ZnMnNiO4 (P4322)

The starting structure is that of Zn2TiO4 (P4322), with the Zn on one of its sites replaced by Ni, and Ti replaced by Mn.

VASP relaxed the atoms and the lattice in PBE+U, with PBE PAW potentials (O, Mn_pv, Ni_pv, Zn), a 520 eV cutoff, Gaussian smearing of 0.05 eV, U = 3.9 eV on Mn d, U = 6.2 eV on Ni d and 4×4×3 k-points along the computed cell's own vectors. r2SCAN was run once at that geometry, with no U, from the same starting spins. The spins are collinear and spin–orbit coupling is left out, so no moment has an orbital part. An atom's moment is the part within a sphere round it, so the atoms' moments needn't add up to the cell's. In a test, such moments on V to Ni lay typically 0.2 to 0.4 μB from measured ordered moments. In a test, a search of spin orders like the one below ended with antiparallel spins for three in four known antiferromagnets, and with parallel ones for seven in eight ferromagnets.

Computing times, on virtual CPUs of a shared Intel Xeon server
Method | k-points | Work | Runs | Total CPU time
PBE+U (VASP) | 4×4×3 | 1 cell of 28 atoms, relaxed | 14 | 12 h
r2SCAN (VASP) | 4×4×3 | 1 cell of 28 atoms, fixed geometry | 1 | 55 min
A total includes any relaxation, mostly from another method's geometry, and further runs for band edges, spin states, other properties or references, whose cells and meshes can differ.

The PBE+U formation energy is against the pure elements, each relaxed by the same method but with no U on Mn or Ni. It includes the fitted corrections of Wang et al. (2021) that the Materials Project uses: −0.687 eV for each O, −1.668 eV for each Mn and −2.541 eV for each Ni. In a test on known compounds, such values lay typically 0.05 eV per atom from measured enthalpies, and over 0.18 in one case of ten. It doesn't show whether the crystal is stable against other compounds.

The crystal is tetragonal, P4322 (No. 95), with a = 6.058 Å, c = 8.192 Å. These and the sites are of the conventional cell, and the computed one has 28 atoms.

Element | Site | Position | Spin moment in PBE+U (μB) | Spin moment in r2SCAN (μB)
O | 8d | 0.2685, 0.4817, 0.0139 | −0.09 | −0.07
O | 8d | 0.0350, 0.2742, 0.2551 | −0.07 | −0.07
Mn | 4b | 1/2, 0.2557, 0 | 3.14 | 2.95
Ni | 4c | 0.2478, 0.2478, 0.6250 | −1.81 | −1.68
Zn | 4a | 0, 0.2473, 0 | 0.01 | 0.01

Net spin moment of the 28-atom cell: PBE+U gives 4.00 μB, r2SCAN gives 4.00 μB
Formation energy: PBE+U gives −1.609 eV/atom
Volume: PBE+U gives 10.74 Å³ per atom

In PBE+U the state given has antiparallel spins that don't cancel, and a gap at the computed k-points. Its spins started with sizes of 5 μB on Mn and 1 μB on Ni. The crystal was first relaxed from a start with parallel spins, and two other patterns of signs were then tried at that geometry. The lower lay 140 meV per atom of Mn or Ni below the first state, so it was relaxed in its turn and is the one given. The first had parallel spins, with a net moment of 20.00 μB for this cell. An order that wasn't tried may lie lower. The relaxation kept the symmetry of the atoms and their starting spins. Any distortions of under 0.02 Å were then averaged out.